Relaxed structures: ZnSe

Hydrostatic pressure was applied to ZnSe. The atoms and the lattice relaxed at each pressure.

ZnSe (F-43m), at 1 GPa, relaxed in LDA (GPAW):
{"group": "F-43m", "cell": {"a": 5.532}, "sites": [["Se", "4d", 0.25, 0.25, 0.75], ["Zn", "4a", 0, 0, 0]]}

ZnSe (F-43m), at 2 GPa, relaxed in LDA (GPAW):
{"group": "F-43m", "cell": {"a": 5.509}, "sites": [["Se", "4d", 0.25, 0.25, 0.75], ["Zn", "4a", 0, 0, 0]]}

ZnSe (F-43m), at 4 GPa, relaxed in PBEsol (Quantum ESPRESSO):
{"group": "F-43m", "cell": {"a": 5.53}, "sites": [["Se", "4d", 0.25, 0.25, 0.75], ["Zn", "4a", 0, 0, 0]]}

ZnSe (F-43m), at 4 GPa, relaxed in LDA (GPAW):
{"group": "F-43m", "cell": {"a": 5.466}, "sites": [["Se", "4d", 0.25, 0.25, 0.75], ["Zn", "4a", 0, 0, 0]]}
